Relaxed structures: Sr2IrAuC

In Sr2IrAuC, one Sr atom in 12 was replaced by K, Ca or Ba. All runs used one cell of 30 atoms, in which the atoms and the lattice relaxed.

Sr2IrAuC (P4/mmm), relaxed in HSE12s:
{"group": "P4/mmm", "cell": {"a": 5.513, "c": 3.819}, "sites": [["Au", "1c", 0.5, 0.5, 0], ["C", "1b", 0, 0, 0.5], ["Ir", "1a", 0, 0, 0], ["Sr", "2e", 0, 0.5, 0.5]]}

K substituting for Sr in Sr2IrAuC (P4/mmm), 1 in 12, relaxed in r2SCAN:
{"group": "Fmmm", "cell": {"a": 10.982, "b": 11.068, "c": 22.981}, "sites": [["Au", "8d", 0.25, 0, 0.25], ["Au", "16n", 0.2378, 0, 0.412], ["C", "8h", 0, 0.2422, 0.5], ["C", "16m", 0, 0.2492, 0.3333], ["Ir", "8c", 0, 0.25, 0.25], ["Ir", "16m", 0, 0.2418, 0.4167], ["K", "4a", 0, 0, 0], ["Sr", "4b", 0, 0, 0.5], ["Sr", "8e", 0.25, 0.25, 0], ["Sr", "8i", 0, 0, 0.1605], ["Sr", "8i", 0, 0, 0.3301], ["Sr", "16j", 0.25, 0.25, 0.167]]}

K substituting for Sr in Sr2IrAuC (P4/mmm), 1 in 12, relaxed in PBEsol:
{"group": "Fmmm", "cell": {"a": 10.825, "b": 10.894, "c": 22.91}, "sites": [["Au", "8d", 0.25, 0, 0.25], ["Au", "16n", 0.2341, 0, 0.4116], ["C", "8h", 0, 0.2422, 0.5], ["C", "16m", 0, 0.249, 0.3333], ["Ir", "8c", 0, 0.25, 0.25], ["Ir", "16m", 0, 0.2407, 0.4167], ["K", "4a", 0, 0, 0], ["Sr", "4b", 0, 0, 0.5], ["Sr", "8e", 0.25, 0.25, 0], ["Sr", "8i", 0, 0, 0.1601], ["Sr", "8i", 0, 0, 0.3291], ["Sr", "16j", 0.25, 0.25, 0.167]]}

K substituting for Sr in Sr2IrAuC (P4/mmm), 1 in 12, relaxed in HSE06:
{"group": "Fmmm", "cell": {"a": 11.026, "b": 11.123, "c": 22.927}, "sites": [["Au", "8d", 0.25, 0, 0.25], ["Au", "16n", 0.2377, 0, 0.4117], ["C", "8h", 0, 0.2416, 0.5], ["C", "16m", 0, 0.2487, 0.3332], ["Ir", "8c", 0, 0.25, 0.25], ["Ir", "16m", 0, 0.2412, 0.4167], ["K", "4a", 0, 0, 0], ["Sr", "4b", 0, 0, 0.5], ["Sr", "8e", 0.25, 0.25, 0], ["Sr", "8i", 0, 0, 0.1607], ["Sr", "8i", 0, 0, 0.3301], ["Sr", "16j", 0.25, 0.25, 0.167]]}

K substituting for Sr in Sr2IrAuC (P4/mmm), 1 in 12, relaxed in HSE12s:
{"group": "Fmmm", "cell": {"a": 11.03, "b": 11.128, "c": 22.88}, "sites": [["Au", "8d", 0.25, 0, 0.25], ["Au", "16n", 0.238, 0, 0.4118], ["C", "8h", 0, 0.2416, 0.5], ["C", "16m", 0, 0.2486, 0.3332], ["Ir", "8c", 0, 0.25, 0.25], ["Ir", "16m", 0, 0.2413, 0.4167], ["K", "4a", 0, 0, 0], ["Sr", "4b", 0, 0, 0.5], ["Sr", "8e", 0.25, 0.25, 0], ["Sr", "8i", 0, 0, 0.1607], ["Sr", "8i", 0, 0, 0.3302], ["Sr", "16j", 0.25, 0.25, 0.167]]}

Ca substituting for Sr in Sr2IrAuC (P4/mmm), 1 in 12, relaxed in r2SCAN:
{"group": "Fmmm", "cell": {"a": 10.879, "b": 10.959, "c": 22.994}, "sites": [["Au", "8c", 0, 0.25, 0.25], ["Au", "16m", 0, 0.2414, 0.4195], ["C", "8g", 0.241, 0, 0.5], ["C", "16n", 0.2496, 0, 0.3334], ["Ca", "4b", 0, 0, 0.5], ["Ir", "8d", 0.25, 0, 0.25], ["Ir", "16n", 0.2434, 0, 0.4168], ["Sr", "4a", 0, 0, 0], ["Sr", "8e", 0.25, 0.25, 0], ["Sr", "8i", 0, 0, 0.1651], ["Sr", "8i", 0, 0, 0.3326], ["Sr", "16j", 0.25, 0.25, 0.1663]]}

Ca substituting for Sr in Sr2IrAuC (P4/mmm), 1 in 12, relaxed in PBEsol:
{"group": "Fmmm", "cell": {"a": 10.716, "b": 10.795, "c": 22.92}, "sites": [["Au", "8c", 0, 0.25, 0.25], ["Au", "16m", 0, 0.2389, 0.4195], ["C", "8g", 0.2409, 0, 0.5], ["C", "16n", 0.2495, 0, 0.3334], ["Ca", "4b", 0, 0, 0.5], ["Ir", "8d", 0.25, 0, 0.25], ["Ir", "16n", 0.2426, 0, 0.4167], ["Sr", "4a", 0, 0, 0], ["Sr", "8e", 0.25, 0.25, 0], ["Sr", "8i", 0, 0, 0.1646], ["Sr", "8i", 0, 0, 0.3318], ["Sr", "16j", 0.25, 0.25, 0.1663]]}

Ca substituting for Sr in Sr2IrAuC (P4/mmm), 1 in 12, relaxed in HSE06:
{"group": "Fmmm", "cell": {"a": 10.926, "b": 10.999, "c": 22.944}, "sites": [["Au", "8c", 0, 0.25, 0.25], ["Au", "16m", 0, 0.2415, 0.4196], ["C", "8g", 0.2416, 0, 0.5], ["C", "16n", 0.2493, 0, 0.3334], ["Ca", "4b", 0, 0, 0.5], ["Ir", "8d", 0.25, 0, 0.25], ["Ir", "16n", 0.2436, 0, 0.4167], ["Sr", "4a", 0, 0, 0], ["Sr", "8e", 0.25, 0.25, 0], ["Sr", "8i", 0, 0, 0.1652], ["Sr", "8i", 0, 0, 0.3326], ["Sr", "16j", 0.25, 0.25, 0.1663]]}

Ca substituting for Sr in Sr2IrAuC (P4/mmm), 1 in 12, relaxed in HSE12s:
{"group": "Fmmm", "cell": {"a": 10.933, "b": 11.005, "c": 22.897}, "sites": [["Au", "8c", 0, 0.25, 0.25], ["Au", "16m", 0, 0.2418, 0.4195], ["C", "8g", 0.2418, 0, 0.5], ["C", "16n", 0.2493, 0, 0.3334], ["Ca", "4b", 0, 0, 0.5], ["Ir", "8d", 0.25, 0, 0.25], ["Ir", "16n", 0.2437, 0, 0.4167], ["Sr", "4a", 0, 0, 0], ["Sr", "8e", 0.25, 0.25, 0], ["Sr", "8i", 0, 0, 0.1652], ["Sr", "8i", 0, 0, 0.3327], ["Sr", "16j", 0.25, 0.25, 0.1663]]}

Ba substituting for Sr in Sr2IrAuC (P4/mmm), 1 in 12, relaxed in r2SCAN:
{"group": "Fmmm", "cell": {"a": 10.99, "b": 11.085, "c": 23.02}, "sites": [["Au", "8d", 0.25, 0, 0.25], ["Au", "16n", 0.2435, 0, 0.414], ["Ba", "4a", 0, 0, 0], ["C", "8h", 0, 0.242, 0.5], ["C", "16m", 0, 0.2495, 0.3333], ["Ir", "8c", 0, 0.25, 0.25], ["Ir", "16m", 0, 0.244, 0.4166], ["Sr", "4b", 0, 0, 0.5], ["Sr", "8e", 0.25, 0.25, 0], ["Sr", "8i", 0, 0, 0.1663], ["Sr", "8i", 0, 0, 0.3321], ["Sr", "16j", 0.25, 0.25, 0.1669]]}

Ba substituting for Sr in Sr2IrAuC (P4/mmm), 1 in 12, relaxed in PBEsol:
{"group": "Fmmm", "cell": {"a": 10.828, "b": 10.912, "c": 22.937}, "sites": [["Au", "8d", 0.25, 0, 0.25], ["Au", "16n", 0.2428, 0, 0.4144], ["Ba", "4a", 0, 0, 0], ["C", "8h", 0, 0.2422, 0.5], ["C", "16m", 0, 0.2495, 0.3333], ["Ir", "8c", 0, 0.25, 0.25], ["Ir", "16m", 0, 0.2439, 0.4166], ["Sr", "4b", 0, 0, 0.5], ["Sr", "8e", 0.25, 0.25, 0], ["Sr", "8i", 0, 0, 0.166], ["Sr", "8i", 0, 0, 0.3319], ["Sr", "16j", 0.25, 0.25, 0.1669]]}

Ba substituting for Sr in Sr2IrAuC (P4/mmm), 1 in 12, relaxed in HSE06:
{"group": "Fmmm", "cell": {"a": 11.036, "b": 11.123, "c": 22.971}, "sites": [["Au", "8d", 0.25, 0, 0.25], ["Au", "16n", 0.2438, 0, 0.4139], ["Ba", "4a", 0, 0, 0], ["C", "8h", 0, 0.2424, 0.5], ["C", "16m", 0, 0.2493, 0.3333], ["Ir", "8c", 0, 0.25, 0.25], ["Ir", "16m", 0, 0.2442, 0.4166], ["Sr", "4b", 0, 0, 0.5], ["Sr", "8e", 0.25, 0.25, 0], ["Sr", "8i", 0, 0, 0.1664], ["Sr", "8i", 0, 0, 0.3322], ["Sr", "16j", 0.25, 0.25, 0.1669]]}

Ba substituting for Sr in Sr2IrAuC (P4/mmm), 1 in 12, relaxed in HSE12s:
{"group": "Fmmm", "cell": {"a": 11.042, "b": 11.131, "c": 22.922}, "sites": [["Au", "8d", 0.25, 0, 0.25], ["Au", "16n", 0.2437, 0, 0.4139], ["Ba", "4a", 0, 0, 0], ["C", "8h", 0, 0.2423, 0.5], ["C", "16m", 0, 0.2492, 0.3333], ["Ir", "8c", 0, 0.25, 0.25], ["Ir", "16m", 0, 0.2442, 0.4166], ["Sr", "4b", 0, 0, 0.5], ["Sr", "8e", 0.25, 0.25, 0], ["Sr", "8i", 0, 0, 0.1664], ["Sr", "8i", 0, 0, 0.3322], ["Sr", "16j", 0.25, 0.25, 0.1669]]}
